Relaxed structures: In5As2Sb3

Films of In5As2Sb3 with (100) faces were cut to different thicknesses. Each has the bulk's composition, and bare surfaces. Indices refer to the conventional cell of the ordered crystal (I-4m2). On the cubic axes of the simpler crystal in which As and Sb aren't told apart, (100) is of the type {110}. The in-plane lattice was held at the bulk's, and all atoms relaxed.

The (100) surface of In5As2Sb3 (I-4m2), 4.6 Å film, relaxed in PBE (VASP):
20
Lattice="4.5753 0 0 0 32.1846 0 0 0 15.2877" pbc="T T F"
Sb 0 17.421 6.046
Sb 0 30.356 6.021
Sb 0 23.921 6.102
As 0 4.549 6.419
As 0 11.067 6.384
In 2.288 29.149 7.195
In 2.288 16.287 7.295
In 2.288 22.714 7.265
In 2.288 3.51 7.436
In 2.288 9.996 7.368
In 0 19.602 7.851
In 0 26.089 7.92
In 0 0.194 7.993
In 0 6.621 8.023
In 0 13.057 8.092
As 2.288 20.641 8.868
As 2.288 27.159 8.903
Sb 2.288 1.329 9.241
Sb 2.288 7.829 9.186
Sb 2.288 14.264 9.266

The (100) surface of In5As2Sb3 (I-4m2), 6.9 Å film, relaxed in PBE (VASP):
30
Lattice="4.5753 0 0 0 32.1846 0 0 0 17.5753" pbc="T T F"
Sb 0 17.948 6.159
Sb 0 24.174 6.165
Sb 0 30.43 6.172
As 0 4.847 6.348
As 0 11.33 6.347
In 2.288 3.526 6.93
In 2.288 10.009 6.925
In 2.288 16.458 6.906
In 2.288 22.713 6.961
In 2.288 28.965 6.966
Sb 2.288 1.318 8.788
In 0 6.04 8.788
Sb 2.288 7.807 8.788
In 0 12.52 8.788
Sb 2.288 14.289 8.788
In 0 19.205 8.788
As 2.288 20.753 8.788
In 0 25.451 8.788
As 2.288 27.002 8.788
In 0 31.722 8.788
In 2.288 3.526 10.645
In 2.288 22.713 10.614
In 2.288 28.965 10.609
In 2.288 10.009 10.65
In 2.288 16.458 10.669
As 0 4.847 11.227
As 0 11.33 11.229
Sb 0 17.948 11.417
Sb 0 24.174 11.411
Sb 0 30.43 11.403

The (100) surface of In5As2Sb3 (I-4m2), 9.2 Å film, relaxed in PBE (VASP):
40
Lattice="4.5753 0 0 0 32.1846 0 0 0 19.863" pbc="T T F"
As 0 4.841 5.983
Sb 0 30.19 6.105
As 0 11.479 6.163
Sb 0 18.071 6.369
Sb 0 24.061 6.475
In 2.288 3.6 6.71
In 2.288 10.185 6.785
In 2.288 16.608 7.185
In 2.288 28.927 7.213
In 2.288 22.725 7.496
In 0 6.21 8.294
In 0 31.902 8.414
Sb 2.288 7.916 8.5
Sb 2.288 1.438 8.564
In 0 12.666 8.574
Sb 2.288 14.359 8.916
In 0 25.589 8.915
In 0 19.297 8.979
As 2.288 27.091 9.124
As 2.288 20.781 9.297
As 0 4.689 10.566
As 0 10.998 10.739
In 2.288 3.204 10.884
In 2.288 9.496 10.948
Sb 0 30.452 10.947
Sb 0 17.531 11.299
In 2.288 28.758 11.289
In 2.288 15.81 11.449
Sb 0 24.008 11.363
In 2.288 22.303 11.569
In 0 6.633 12.367
In 0 12.835 12.65
In 0 0.515 12.678
In 0 26.278 13.078
In 0 19.693 13.153
Sb 2.288 7.969 13.388
Sb 2.288 1.979 13.494
As 2.288 27.571 13.7
Sb 2.288 14.098 13.758
As 2.288 20.933 13.88
